Relaxed structures from a DFT study of interstitial Mo in ZnTe (F-43m)

They can include metastable forms and reference structures, such as a clean host or a free molecule. Learned potentials proposed many of the starting structures, and made any amorphous part.

A periodic cell (MoTe27Zn27, charge +4, atomic moments summing to 1.8 μB), relaxed in r2SCAN+rVV10:
55
Lattice="9.1221 0 -9.1221 0 9.1221 -9.1221 9.1221 9.1221 0" pbc="T T T"
Te 10.724 10.622 -16.713
Te 13.705 13.653 -16.736
Te 16.726 16.634 -16.732
Te 10.657 7.566 -13.672
Te 13.706 10.614 -13.71
Te 10.654 13.673 -13.671
Te 16.738 13.651 -13.706
Te 13.723 16.748 -13.716
Te 7.624 10.63 -13.609
Zn 6.286 6.096 -12.164
Zn 9.179 9.067 -12.159
Zn 12.166 11.97 -12.164
Mo 12.181 15.255 -12.177
Te 10.652 4.543 -10.652
Te 13.668 7.566 -10.663
Te 16.711 10.621 -10.732
Te 13.675 13.669 -10.656
Te 7.629 7.62 -10.607
Te 4.6 10.649 -10.607
Te 10.622 10.615 -10.621
Te 7.592 13.653 -10.623
Te 10.628 16.733 -10.629
Zn 9.176 6.072 -9.166
Zn 12.163 9.069 -9.177
Zn 6.11 9.137 -9.098
Zn 9.118 12.154 -9.115
Zn 8.896 0.233 -8.898
Zn 6.306 2.825 -8.916
Zn 3.046 6.095 -8.927
Te 7.609 4.618 -7.607
Te 4.6 7.619 -7.582
Te 10.615 7.62 -7.624
Te 13.612 10.629 -7.626
Te 7.605 10.651 -7.601
Te 10.626 13.652 -7.593
Zn 6.319 0.236 -6.316
Zn 8.919 2.826 -6.299
Zn 12.172 6.1 -6.273
Zn 9.108 9.137 -6.104
Zn 6.09 12.155 -6.088
Zn 3.042 3.077 -6.049
Zn 0.045 6.071 -6.042
Zn 6.046 6.07 -6.041
Zn 3.05 9.063 -6.029
Te 4.559 4.548 -4.558
Te 7.585 7.618 -4.6
Te 10.616 10.646 -4.597
Zn 0.04 3.075 -3.051
Zn 6.028 9.062 -3.053
Zn 3.05 0.212 -3.041
Zn 6.051 3.076 -3.036
Zn 3.042 6.054 -3.044
Zn 8.931 6.096 -3.04
Zn 3.051 3.076 -0.034
Zn 6.038 6.072 -0.046

A periodic cell (MoTe27Zn27, charge +4, atomic moments summing to 3.3 μB), relaxed in r2SCAN+rVV10:
55
Lattice="9.1221 0 -9.1221 0 9.1221 -9.1221 9.1221 9.1221 0" pbc="T T T"
Te 10.626 10.623 -16.739
Te 13.689 13.662 -16.684
Te 16.727 16.725 -16.727
Te 10.649 7.588 -13.68
Te 7.597 10.637 -13.676
Te 13.683 10.674 -13.684
Te 10.684 13.666 -13.68
Mo 13.681 13.652 -13.684
Te 16.682 13.664 -13.69
Te 13.681 16.668 -13.684
Zn 9.119 9.13 -12.212
Zn 6.199 6.211 -12.047
Zn 12.023 12.047 -12.024
Te 13.675 13.664 -10.685
Te 10.648 4.558 -10.65
Te 7.662 7.644 -10.582
Te 13.68 7.587 -10.649
Te 4.567 10.638 -10.647
Te 10.583 10.564 -10.582
Te 16.736 10.626 -10.632
Te 7.597 13.666 -10.648
Te 10.638 16.725 -10.64
Zn 6.126 3.006 -9.1
Zn 9.124 6.038 -9.121
Zn 2.988 6.139 -9.094
Zn 6.029 9.131 -9.127
Zn 12.217 9.131 -9.117
Zn 9.123 12.213 -9.121
Te 10.584 7.644 -7.663
Te 7.661 10.564 -7.664
Te 7.595 4.559 -7.596
Te 4.564 7.588 -7.598
Te 13.676 10.638 -7.597
Te 10.646 13.667 -7.598
Zn 12.052 6.212 -6.2
Zn 6.225 12.046 -6.217
Zn 6.125 0.034 -6.122
Zn 9.103 3.007 -6.123
Zn 3.051 3.065 -6.072
Zn 0.032 6.139 -6.134
Zn 6.072 6.093 -6.073
Zn 2.993 9.116 -6.13
Zn 9.128 9.129 -6.032
Te 4.561 4.553 -4.561
Te 7.595 7.587 -4.566
Te 10.647 10.637 -4.57
Zn 2.999 0.035 -2.998
Zn 0.024 3.006 -2.999
Zn 6.073 3.064 -3.049
Zn 3.051 6.093 -3.049
Zn 9.092 6.138 -2.987
Zn 6.132 9.111 -2.991
Zn 2.997 3.006 -0.018
Zn 6.136 6.137 -0.028
Zn 9.12 9.12 -0.002

A periodic cell (MoTe27Zn27, charge +2, atomic moments summing to 1.7 μB), relaxed in r2SCAN+rVV10:
55
Lattice="9.1221 0 -9.1221 0 9.1221 -9.1221 9.1221 9.1221 0" pbc="T T T"
Te 10.632 10.626 -16.734
Te 13.704 13.659 -16.669
Te 16.727 16.728 -16.723
Zn 12.14 9.134 -15.224
Te 10.651 7.597 -13.678
Te 7.606 10.654 -13.673
Te 13.683 10.709 -13.682
Te 16.72 13.644 -13.713
Te 10.696 13.659 -13.665
Mo 13.692 13.689 -13.675
Te 13.667 16.779 -13.699
Zn 9.096 9.098 -12.202
Zn 6.108 6.171 -12.143
Zn 15.231 9.133 -12.139
Zn 12.036 12.048 -12.01
Te 13.652 13.643 -10.654
Te 10.651 4.56 -10.645
Te 7.606 7.587 -10.637
Te 13.68 7.598 -10.648
Te 10.572 10.551 -10.588
Te 16.734 10.632 -10.634
Te 4.569 10.654 -10.639
Te 7.601 13.677 -10.644
Te 10.642 16.729 -10.639
Zn 6.119 3.007 -9.101
Zn 12.135 3.017 -9.12
Zn 9.107 6.035 -9.137
Zn 3.005 6.126 -9.098
Zn 6.039 9.098 -9.148
Zn 12.2 9.109 -9.108
Zn 9.121 12.198 -9.122
Zn 9.121 18.239 -9.123
Te 10.597 7.604 -7.651
Te 7.654 10.551 -7.672
Te 7.599 4.56 -7.594
Te 4.564 7.597 -7.593
Te 13.671 10.646 -7.604
Te 10.643 13.672 -7.602
Zn 6.24 12.05 -6.202
Zn 6.133 0.054 -6.128
Zn 9.124 3.016 -6.109
Zn 3.049 3.058 -6.074
Zn 0.026 6.127 -6.117
Zn 6.077 6.08 -6.073
Zn 12.106 6.227 -6.136
Zn 9.139 9.108 -6.049
Te 4.56 4.559 -4.562
Te 7.598 7.598 -4.567
Te 10.641 10.645 -4.576
Zn 2.992 0.053 -2.991
Zn 0.023 3.006 -3.004
Zn 6.075 3.061 -3.046
Zn 3.05 6.08 -3.045
Zn 9.114 6.124 -3.01
Zn 6.114 6.124 -0.009

A periodic cell (MoTe27Zn27, charge +2, atomic moments summing to 3.4 μB), relaxed in r2SCAN+rVV10:
55
Lattice="9.1221 0 -9.1221 0 9.1221 -9.1221 9.1221 9.1221 0" pbc="T T T"
Zn 12.129 12.14 -18.199
Te 10.668 10.577 -16.704
Te 16.714 16.755 -16.703
Te 13.71 13.66 -16.641
Zn 9.18 12.136 -15.235
Te 10.615 7.519 -13.66
Te 13.692 10.428 -13.674
Te 7.654 10.689 -13.658
Mo 13.694 13.61 -13.672
Te 10.739 13.658 -13.655
Te 16.647 13.657 -13.694
Te 13.699 16.92 -13.668
Zn 9.123 9.102 -12.199
Zn 9.088 3.019 -12.106
Zn 6.11 6.295 -12.123
Zn 12.128 11.92 -12.088
Zn 9.16 15.221 -12.093
Te 13.681 13.657 -10.704
Te 10.637 4.531 -10.623
Te 13.676 7.522 -10.604
Te 7.648 7.622 -10.592
Te 10.61 10.551 -10.589
Te 16.72 10.579 -10.642
Te 4.588 10.691 -10.598
Te 7.625 13.668 -10.625
Te 10.672 16.752 -10.644
Zn 6.145 3.019 -9.139
Zn 9.137 6.038 -9.108
Zn 0.012 9.111 -9.111
Zn 6.039 9.104 -9.12
Zn 12.226 9.105 -9.101
Zn 9.132 12.172 -9.113
Zn 6.148 15.221 -9.096
Zn 12.122 15.218 -9.128
Te 7.631 4.532 -7.597
Te 4.589 7.521 -7.62
Te 10.623 7.621 -7.627
Te 7.653 10.552 -7.638
Te 13.677 10.692 -7.628
Te 10.636 13.672 -7.606
Zn 6.141 0.142 -6.117
Zn 3.043 3.065 -6.071
Zn 6.104 6.039 -6.071
Zn 12.166 6.298 -6.092
Zn 3.002 8.977 -6.117
Zn 6.142 11.918 -6.131
Zn 9.103 15.222 -6.131
Zn 9.144 9.103 -6.026
Te 4.568 4.545 -4.556
Te 7.651 7.524 -4.564
Te 10.608 10.69 -4.565
Zn 3.002 0.14 -2.984
Zn 6.094 3.066 -3.035
Zn 3.044 6.036 -3.027
Zn 6.143 8.978 -2.981

A periodic cell (MoTe27Zn27), relaxed in r2SCAN+rVV10:
55
Lattice="9.1221 0 -9.1221 0 9.1221 -9.1221 9.1221 9.1221 0" pbc="T T T"
Te 10.64 10.639 -16.725
Te 13.702 13.678 -16.746
Te 16.729 16.73 -16.727
Zn 12.153 9.131 -15.212
Zn 9.131 12.158 -15.204
Te 10.641 7.594 -13.687
Te 7.602 10.638 -13.681
Te 13.683 10.62 -13.682
Te 10.621 13.688 -13.667
Mo 13.683 13.699 -13.678
Te 16.742 13.679 -13.699
Te 13.68 16.754 -13.683
Zn 12.162 6.088 -12.162
Zn 9.117 9.116 -12.177
Zn 15.215 9.131 -12.152
Zn 6.095 6.113 -12.146
Zn 12.127 12.14 -12.116
Zn 9.124 15.221 -12.143
Te 10.643 4.552 -10.648
Te 7.601 7.589 -10.646
Te 13.685 7.594 -10.643
Te 4.562 10.639 -10.644
Te 10.635 10.613 -10.638
Te 16.725 10.639 -10.639
Te 7.603 13.674 -10.642
Te 13.674 13.685 -10.613
Te 10.637 16.731 -10.636
Zn 9.123 0.012 -9.12
Zn 9.12 6.068 -9.127
Zn 6.068 9.115 -9.132
Zn 12.177 9.116 -9.116
Zn 3.037 12.155 -9.117
Zn 9.127 12.169 -9.125
Zn 15.209 12.155 -9.123
Zn 6.104 15.216 -9.118
Zn 12.143 15.219 -9.12
Te 7.601 4.555 -7.6
Te 4.56 7.596 -7.602
Te 10.64 7.584 -7.608
Te 7.614 10.61 -7.619
Te 13.679 10.638 -7.603
Te 10.64 13.675 -7.604
Zn 6.093 0.007 -6.093
Zn 3.042 3.046 -6.08
Zn 6.083 6.087 -6.082
Zn 12.148 6.112 -6.103
Zn 9.133 9.114 -6.071
Zn 6.125 12.123 -6.12
Zn 9.118 15.214 -6.1
Te 4.56 4.557 -4.562
Te 7.602 7.597 -4.562
Te 10.642 10.638 -4.566
Zn 3.026 0.008 -3.028
Zn 6.082 3.046 -3.041
Zn 9.115 12.154 -3.039

A periodic cell (MoTe27Zn27, charge -2, atomic moments summing to 1.7 μB), relaxed in r2SCAN+rVV10:
55
Lattice="9.1221 0 -9.1221 0 9.1221 -9.1221 9.1221 9.1221 0" pbc="T T T"
Zn 15.206 15.201 -18.229
Te 10.658 10.621 -16.724
Te 13.724 13.696 -16.721
Te 16.719 16.724 -16.71
Zn 6.114 9.152 -15.174
Zn 15.21 12.205 -15.143
Zn 12.319 15.28 -15.088
Te 10.783 13.452 -13.978
Te 10.715 7.655 -13.689
Te 16.891 13.655 -13.712
Te 7.619 10.659 -13.625
Te 13.674 10.752 -13.574
Te 13.895 16.716 -13.534
Zn 15.182 9.199 -12.153
Zn 9.303 15.276 -12.196
Zn 6.455 6.112 -12.15
Zn 9.239 9.193 -12.141
Mo 11.823 15.205 -12.095
Zn 6.061 12.153 -12.028
Zn 12.208 12.434 -11.949
Te 4.479 10.572 -10.783
Te 10.714 4.568 -10.586
Te 13.688 7.629 -10.619
Te 10.686 10.729 -10.574
Te 16.75 10.665 -10.632
Te 7.624 13.744 -10.639
Te 13.95 13.945 -10.582
Te 7.771 7.72 -10.544
Zn 10.714 14.277 -10.075
Te 11.225 17.069 -10.077
Zn 9.129 18.194 -9.177
Zn 6.124 3.093 -9.135
Zn 9.232 6.127 -9.054
Zn 5.916 9.12 -9.148
Zn 12.152 9.145 -9.093
Zn 3.159 12.086 -9.131
Zn 9.014 12.13 -9.022
Te 7.626 4.621 -7.584
Te 4.544 7.514 -7.597
Te 7.467 10.603 -7.606
Te 13.739 10.651 -7.613
Te 10.628 13.632 -7.555
Te 10.719 7.645 -7.494
Zn 9.018 2.936 -6.196
Zn 3.16 3.068 -6.085
Zn 0.07 6.15 -6.093
Zn 6.117 6.217 -6.057
Zn 3.207 9.175 -6.102
Zn 9.069 9.219 -6.088
Te 10.672 10.686 -4.581
Te 4.628 4.591 -4.535
Te 7.621 7.663 -4.472
Zn 10.935 8.269 -3.75
Zn 0.081 3.049 -2.984
Zn 3.058 6.097 -3.038

A periodic cell (MoTe27Zn27, charge -4), relaxed in r2SCAN+rVV10:
55
Lattice="9.1221 0 -9.1221 0 9.1221 -9.1221 9.1221 9.1221 0" pbc="T T T"
Te 13.745 13.444 -16.937
Te 10.598 10.584 -16.742
Te 16.573 16.714 -16.667
Zn 18.084 15.115 -15.172
Zn 9.323 12.143 -15.088
Zn 15.302 12.205 -15.143
Te 10.534 14.164 -14.057
Te 13.947 16.151 -13.976
Te 10.595 7.615 -13.734
Te 7.58 10.67 -13.703
Te 13.676 10.731 -13.633
Te 16.654 13.704 -13.511
Zn 12.837 12.898 -12.439
Zn 11.882 17.693 -12.372
Zn 9.105 9.182 -12.171
Zn 6.088 12.169 -12.07
Mo 12.081 15.225 -11.894
Zn 9.59 15.72 -11.802
Zn 5.2 7.056 -11.197
Te 4.539 10.448 -10.833
Te 10.638 10.787 -10.753
Te 10.67 4.507 -10.685
Te 13.668 7.629 -10.674
Te 16.832 10.604 -10.703
Te 7.669 13.748 -10.668
Te 7.656 7.615 -10.623
Zn 10.856 13.624 -10.408
Te 13.711 13.966 -9.809
Te 2.072 7.742 -9.735
Zn 6.25 3.034 -9.25
Zn 3.044 11.934 -9.276
Zn 12.138 9.291 -9.239
Zn 9.027 18.034 -9.207
Zn 9.123 6.019 -9.107
Zn 6.035 9.125 -9.071
Zn 9.014 12.099 -9.023
Te 10.643 7.72 -7.774
Te 13.737 10.669 -7.656
Te 10.556 13.683 -7.591
Te 7.699 4.496 -7.52
Te 7.581 10.563 -7.536
Te 4.668 7.615 -7.439
Zn 12.241 6.041 -6.558
Zn 12.191 12.223 -6.188
Zn 3.099 9.176 -6.093
Zn 6.253 6.155 -6.01
Zn 9.183 9.107 -6.026
Zn 14.986 9.126 -5.938
Te 4.61 4.575 -4.58
Te 10.808 10.581 -4.589
Te 7.749 7.611 -4.376
Zn 9.194 12.129 -3.21
Zn 3.026 6.108 -3.102
Zn 6.093 9.166 -3.078
Zn 6.073 6.043 -0.034

A periodic cell (MoTe27Zn27, charge -3, atomic moments summing to 0.8 μB), relaxed in r2SCAN+rVV10:
55
Lattice="9.1221 0 -9.1221 0 9.1221 -9.1221 9.1221 9.1221 0" pbc="T T T"
Te 16.759 16.702 -16.773
Te 10.626 10.621 -16.73
Te 13.668 13.862 -16.583
Zn 15.155 18.088 -15.217
Zn 15.145 12.267 -15.106
Zn 12.163 15.541 -14.82
Te 10.835 13.282 -14.11
Te 10.712 7.661 -13.705
Te 7.512 10.573 -13.656
Te 16.916 13.674 -13.708
Te 13.663 10.768 -13.525
Te 13.975 16.929 -13.243
Zn 9.382 15.029 -12.297
Mo 11.917 15.123 -12.252
Zn 9.191 9.186 -12.172
Zn 6.523 6.157 -12.126
Zn 6.032 12.115 -12.047
Zn 12.069 12.51 -11.868
Te 13.727 7.608 -10.653
Te 4.447 10.641 -10.676
Te 7.629 13.7 -10.68
Te 10.729 4.573 -10.568
Te 16.762 10.64 -10.644
Te 10.661 10.687 -10.591
Te 13.989 14.04 -10.568
Te 7.791 7.754 -10.472
Te 11.242 17.077 -10.182
Zn 10.833 14.373 -10.119
Zn 15.213 12.214 -9.204
Zn 9.177 18.177 -9.216
Zn 12.189 9.142 -9.143
Zn 5.916 9.155 -9.11
Zn 6.085 15.144 -9.113
Zn 9.238 6.114 -9.026
Zn 9.013 12.113 -9.039
Zn 3.195 12.183 -8.991
Te 7.593 4.589 -7.606
Te 4.508 7.539 -7.611
Te 13.764 10.627 -7.636
Te 7.45 10.66 -7.554
Te 10.658 13.619 -7.616
Te 10.729 7.691 -7.523
Zn 8.925 2.892 -6.153
Zn 3.152 3.029 -6.106
Zn 0.101 6.131 -6.131
Zn 6.107 6.23 -6.099
Zn 3.216 9.224 -6.094
Zn 9.077 9.242 -6.097
Te 4.625 4.577 -4.564
Te 7.683 7.599 -4.484
Te 10.712 10.649 -4.545
Zn 10.838 8.148 -3.787
Zn 3.058 6.096 -3.055
Zn 6.101 9.17 -3.093
Zn 0.105 3.041 -2.982

A periodic cell (MoTe27Zn27, charge -1, atomic moments summing to 0.8 μB), relaxed in r2SCAN+rVV10:
55
Lattice="9.1221 0 -9.1221 0 9.1221 -9.1221 9.1221 9.1221 0" pbc="T T T"
Zn 12.171 12.167 -18.213
Te 10.662 10.623 -16.71
Te 13.699 13.687 -16.729
Te 16.72 16.749 -16.726
Zn 9.171 12.172 -15.196
Zn 18.209 15.199 -15.222
Zn 12.206 15.273 -15.174
Te 10.618 7.574 -13.691
Te 13.689 10.555 -13.679
Te 7.622 10.665 -13.682
Te 10.651 13.691 -13.665
Mo 13.684 13.672 -13.682
Te 16.718 13.686 -13.698
Te 13.685 16.862 -13.682
Zn 9.111 9.11 -12.175
Zn 18.198 12.163 -12.17
Zn 15.16 15.267 -12.196
Zn 12.149 6.091 -12.15
Zn 12.163 12.098 -12.146
Zn 9.161 15.204 -12.143
Te 7.584 7.577 -10.661
Te 16.707 10.62 -10.652
Te 10.634 4.534 -10.645
Te 13.688 7.574 -10.623
Te 10.64 10.611 -10.642
Te 4.568 10.664 -10.633
Te 7.613 13.683 -10.639
Te 13.675 13.686 -10.634
Te 10.648 16.751 -10.637
Zn 15.195 12.161 -9.152
Zn 9.124 0.021 -9.118
Zn 9.12 6.072 -9.125
Zn 6.066 9.106 -9.137
Zn 12.175 9.109 -9.111
Zn 9.123 12.159 -9.122
Zn 6.1 15.194 -9.097
Zn 12.146 15.191 -9.146
Te 7.606 4.536 -7.604
Te 4.554 7.573 -7.622
Te 10.654 7.577 -7.592
Te 7.599 10.609 -7.61
Te 13.671 10.664 -7.615
Te 10.631 13.682 -7.608
Zn 6.093 0.06 -6.095
Zn 3.034 3.058 -6.08
Zn 6.097 6.091 -6.094
Zn 3.055 9.085 -6.067
Zn 9.133 9.111 -6.072
Zn 6.087 12.096 -6.095
Te 4.561 4.567 -4.562
Te 7.626 7.574 -4.556
Te 10.621 10.664 -4.566
Zn 3.026 0.059 -3.03
Zn 6.09 3.057 -3.041
Zn 6.074 9.082 -3.049

A periodic cell (MoTe27Zn27, charge -1, atomic moments summing to 2.4 μB), relaxed in r2SCAN+rVV10:
55
Lattice="9.1221 0 -9.1221 0 9.1221 -9.1221 9.1221 9.1221 0" pbc="T T T"
Zn 12.184 12.179 -18.205
Zn 15.194 15.214 -18.21
Te 10.623 10.68 -16.693
Te 13.774 13.62 -16.722
Te 16.715 16.742 -16.708
Zn 9.114 6.096 -15.196
Zn 12.181 9.193 -15.177
Zn 12.133 15.136 -15.087
Te 13.773 10.71 -13.766
Mo 13.855 13.573 -13.834
Te 16.771 13.622 -13.753
Te 10.658 7.612 -13.695
Te 7.575 10.628 -13.668
Te 13.661 16.792 -13.659
Te 10.42 13.741 -13.627
Zn 9.12 3.046 -12.166
Zn 12.158 6.1 -12.151
Zn 9.128 9.118 -12.171
Zn 15.179 9.195 -12.173
Zn 12.144 12.333 -12.187
Zn 15.131 15.155 -12.157
Te 7.602 7.527 -10.706
Te 10.718 10.641 -10.725
Te 10.659 4.542 -10.642
Te 13.7 7.609 -10.65
Te 4.545 10.633 -10.631
Te 16.705 10.675 -10.623
Te 7.569 13.661 -10.597
Te 10.596 16.74 -10.607
Te 13.634 13.736 -10.486
Zn 6.065 9.05 -9.195
Zn 9.199 12.147 -9.2
Zn 9.104 0.049 -9.092
Zn 6.055 3.056 -9.091
Zn 9.131 6.073 -9.127
Zn 12.168 9.114 -9.129
Zn 2.97 6.119 -9.043
Te 7.745 10.477 -7.748
Te 7.578 4.574 -7.596
Te 10.71 7.517 -7.596
Te 4.544 7.63 -7.585
Te 13.669 10.634 -7.594
Te 10.605 13.658 -7.584
Zn 6.336 11.999 -6.296
Zn 6.06 0.008 -6.069
Zn 3.033 3.045 -6.075
Zn 9.059 3.048 -6.063
Zn 6.066 6.108 -6.076
Zn 9.198 9.048 -6.072
Te 4.556 4.558 -4.558
Te 7.562 7.644 -4.561
Te 10.636 10.635 -4.561
Zn 3.005 0.007 -3.011
Zn 6.068 3.043 -3.024
Zn 8.998 6.144 -2.967

A periodic cell (MoTe27Zn27, charge +1, atomic moments summing to 0.9 μB), relaxed in r2SCAN+rVV10:
55
Lattice="9.1221 0 -9.1221 0 9.1221 -9.1221 9.1221 9.1221 0" pbc="T T T"
Te 10.637 10.65 -16.729
Te 13.73 13.654 -16.726
Te 16.733 16.736 -16.731
Zn 12.155 9.162 -15.21
Te 10.653 7.6 -13.689
Te 7.603 10.645 -13.679
Te 13.684 10.733 -13.684
Mo 13.683 13.715 -13.684
Te 16.729 13.652 -13.728
Te 13.683 16.787 -13.686
Te 10.637 13.654 -13.639
Zn 9.096 9.093 -12.194
Zn 15.216 9.159 -12.153
Zn 6.1 6.126 -12.148
Zn 12.028 12.1 -12.029
Te 10.649 4.56 -10.651
Te 13.69 7.6 -10.653
Te 7.6 7.567 -10.644
Te 10.593 10.544 -10.596
Te 4.565 10.646 -10.641
Te 16.73 10.648 -10.637
Te 7.603 13.672 -10.641
Te 13.638 13.652 -10.637
Te 10.635 16.735 -10.636
Zn 9.124 0.015 -9.12
Zn 6.099 3.033 -9.118
Zn 12.147 3.037 -9.122
Zn 9.119 6.048 -9.126
Zn 3.006 6.11 -9.111
Zn 6.047 9.091 -9.148
Zn 12.195 9.094 -9.097
Zn 9.123 12.168 -9.123
Te 7.648 10.542 -7.654
Te 7.594 4.56 -7.596
Te 4.553 7.599 -7.591
Te 10.637 7.567 -7.61
Te 13.678 10.644 -7.604
Te 10.639 13.67 -7.605
Zn 6.221 12.098 -6.215
Zn 6.117 0.036 -6.115
Zn 9.121 3.035 -6.096
Zn 3.046 3.052 -6.077
Zn 0.012 6.11 -6.114
Zn 6.077 6.087 -6.075
Zn 12.142 6.135 -6.098
Zn 9.149 9.095 -6.052
Te 4.561 4.557 -4.561
Te 7.593 7.6 -4.557
Te 10.641 10.644 -4.567
Zn 3.007 0.035 -3.007
Zn 0.005 3.031 -3.024
Zn 6.079 3.052 -3.043
Zn 3.048 6.088 -3.045
Zn 9.114 6.112 -3.005
Zn 6.119 6.112 -0.008

A periodic cell (MoTe27Zn27, charge +1, atomic moments summing to 2.6 μB), relaxed in r2SCAN+rVV10:
55
Lattice="9.1221 0 -9.1221 0 9.1221 -9.1221 9.1221 9.1221 0" pbc="T T T"
Te 13.684 13.676 -16.873
Te 10.657 10.632 -16.76
Te 16.695 16.721 -16.758
Zn 12.14 9.153 -15.197
Zn 9.195 12.136 -15.204
Zn 18.192 15.246 -15.22
Te 10.625 7.595 -13.696
Te 7.626 10.649 -13.692
Te 13.68 10.717 -13.689
Te 10.754 13.65 -13.666
Te 16.67 13.633 -13.727
Mo 13.69 13.678 -13.662
Te 13.665 16.774 -13.697
Zn 9.101 9.102 -12.187
Zn 15.225 9.155 -12.172
Zn 18.195 12.127 -12.154
Zn 9.197 15.238 -12.158
Zn 6.014 6.115 -12.071
Zn 12.153 12.123 -11.911
Te 10.604 4.553 -10.695
Te 13.664 7.62 -10.697
Te 4.581 10.64 -10.679
Te 7.647 13.68 -10.691
Te 7.592 7.573 -10.648
Te 10.601 10.574 -10.597
Te 16.707 10.635 -10.61
Te 10.673 16.721 -10.607
Te 13.683 13.678 -10.431
Zn 6.039 9.092 -9.153
Zn 9.105 6.043 -9.138
Zn 12.194 9.105 -9.105
Zn 9.119 12.189 -9.123
Zn 6.129 3.003 -9.007
Zn 3.005 6.122 -8.994
Te 7.629 10.565 -7.669
Te 10.61 7.591 -7.64
Te 13.655 10.628 -7.563
Te 10.594 13.672 -7.558
Te 7.647 4.552 -7.544
Te 4.581 7.618 -7.54
Zn 6.137 12.116 -6.29
Zn 12.203 6.179 -6.208
Zn 6.121 0.028 -6.105
Zn 3.024 3.058 -6.058
Zn 6.103 6.076 -6.054
Zn 9.133 9.11 -6.064
Te 4.56 4.557 -4.562
Te 10.619 10.641 -4.56
Te 7.624 7.593 -4.547
Zn 6.101 3.06 -3.064
Zn 3.026 6.079 -3.062
Zn 3 0.031 -3.014
Zn 3.002 3.019 -0.09
Zn 6.108 6.115 -0.108
Zn 9.12 9.116 -0.002

A periodic cell (MoTe27Zn27, charge +3, atomic moments summing to 2.6 μB), relaxed in r2SCAN+rVV10:
55
Lattice="9.1221 0 -9.1221 0 9.1221 -9.1221 9.1221 9.1221 0" pbc="T T T"
Te 10.629 10.624 -16.737
Te 13.692 13.672 -16.685
Te 16.729 16.727 -16.726
Te 10.65 7.591 -13.674
Te 7.598 10.645 -13.673
Te 13.684 10.678 -13.683
Te 10.681 13.672 -13.676
Mo 13.681 13.664 -13.687
Te 16.682 13.67 -13.691
Te 13.682 16.678 -13.687
Zn 9.119 9.122 -12.216
Zn 6.198 6.215 -12.043
Zn 12.029 12.045 -12.03
Te 13.672 7.59 -10.652
Te 13.674 13.667 -10.685
Te 10.648 4.562 -10.649
Te 7.663 7.649 -10.579
Te 4.571 10.645 -10.649
Te 10.583 10.571 -10.587
Te 16.737 10.628 -10.633
Te 7.597 13.668 -10.647
Te 10.638 16.729 -10.638
Zn 6.13 2.996 -9.098
Zn 9.123 6.019 -9.123
Zn 2.988 6.14 -9.088
Zn 6.025 9.123 -9.124
Zn 12.216 9.123 -9.12
Zn 9.123 12.21 -9.122
Zn 9.121 18.239 -9.122
Te 10.579 7.648 -7.667
Te 7.657 10.571 -7.663
Te 7.596 4.563 -7.597
Te 4.57 7.589 -7.594
Te 13.672 10.643 -7.598
Te 10.647 13.668 -7.598
Zn 12.045 6.218 -6.199
Zn 6.22 12.045 -6.212
Zn 6.134 0.041 -6.13
Zn 9.103 2.998 -6.128
Zn 3.054 3.057 -6.069
Zn 0.037 6.141 -6.134
Zn 6.072 6.07 -6.071
Zn 2.993 9.104 -6.129
Zn 9.126 9.123 -6.031
Te 4.561 4.557 -4.562
Te 7.593 7.59 -4.573
Te 10.647 10.644 -4.574
Zn 6.071 3.059 -3.052
Zn 3.052 6.07 -3.05
Zn 2.992 0.04 -2.991
Zn 0.025 2.998 -2.994
Zn 9.087 6.144 -2.983
Zn 6.135 9.101 -2.989
Zn 2.995 2.998 -0.02
Zn 6.139 6.144 -0.034

A periodic cell (MoTe27Zn27), relaxed in r2SCAN+rVV10:
55
Lattice="9.1221 0 -9.1221 0 9.1221 -9.1221 9.1221 9.1221 0" pbc="T T T"
Te 13.715 13.683 -16.806
Te 16.728 16.705 -16.763
Te 10.604 10.625 -16.692
Zn 9.039 12.109 -15.131
Te 10.662 7.598 -13.703
Te 7.548 10.56 -13.655
Te 13.707 10.651 -13.721
Te 10.616 13.643 -13.706
Te 16.749 13.664 -13.725
Te 13.685 16.676 -13.699
Zn 9.137 9.098 -12.156
Zn 12.174 12.147 -12.201
Zn 15.221 15.152 -12.188
Te 10.704 4.567 -10.698
Te 7.601 7.562 -10.66
Te 13.732 7.629 -10.708
Te 4.564 10.583 -10.658
Te 10.655 10.633 -10.669
Te 16.756 10.647 -10.674
Te 13.689 13.647 -10.654
Te 7.612 13.665 -10.68
Te 10.635 16.707 -10.658
Zn 9.134 6.099 -9.166
Zn 12.209 9.126 -9.182
Zn 3.055 12.094 -9.157
Zn 3.064 6.094 -9.145
Zn 6.108 9.108 -9.118
Zn 15.238 12.143 -9.141
Zn 9.145 12.176 -9.146
Mo 10.677 4.587 -7.65
Te 7.615 4.527 -7.588
Te 4.572 7.59 -7.603
Te 10.677 7.626 -7.65
Te 7.624 10.639 -7.63
Te 13.697 10.628 -7.63
Te 10.664 13.683 -7.629
Zn 3.062 3.049 -6.109
Zn 0.022 6.097 -6.108
Zn 6.111 6.081 -6.09
Zn 12.191 6.088 -6.105
Zn 3.064 9.139 -6.089
Zn 9.149 9.122 -6.115
Zn 15.184 9.083 -6.116
Zn 6.079 12.178 -6.133
Te 4.584 4.552 -4.585
Te 7.635 7.596 -4.602
Te 10.665 10.635 -4.592
Zn 0.035 3.054 -3.059
Zn 3.092 6.109 -3.073
Zn 9.122 6.079 -3.072
Zn 12.153 9.1 -3.069
Zn 6.14 9.152 -3.103
Zn 6.061 3.032 -3.04
Zn 6.096 6.1 -0.076
Zn 9.122 9.131 -0.023
